Relaxed structures: WMoP2Br2

Hydrostatic pressure was applied to WMoP2Br2. The atoms and the lattice relaxed at each pressure.

WMoP2Br2 (P-6m2), at 0.5 GPa, relaxed in rev-vdW-DF2 (VASP):
{"group": "P-6m2", "cell": {"a": 3.218, "c": 12.366}, "sites": [["Br", "2h", "1/3", "2/3", 0.3481], ["Mo", "1b", 0, 0, 0.5], ["P", "2g", 0, 0, 0.1299], ["W", "1c", "1/3", "2/3", 0]]}

WMoP2Br2 (P-6m2), at 1 GPa, relaxed in rev-vdW-DF2 (VASP):
{"group": "P-6m2", "cell": {"a": 3.211, "c": 12.328}, "sites": [["Br", "2h", "1/3", "2/3", 0.3476], ["Mo", "1b", 0, 0, 0.5], ["P", "2g", 0, 0, 0.1305], ["W", "1c", "1/3", "2/3", 0]]}

WMoP2Br2 (P-6m2), at 2 GPa, relaxed in rev-vdW-DF2 (VASP):
{"group": "P-6m2", "cell": {"a": 3.199, "c": 12.257}, "sites": [["Br", "2h", "1/3", "2/3", 0.3467], ["Mo", "1b", 0, 0, 0.5], ["P", "2g", 0, 0, 0.1315], ["W", "1c", "1/3", "2/3", 0]]}
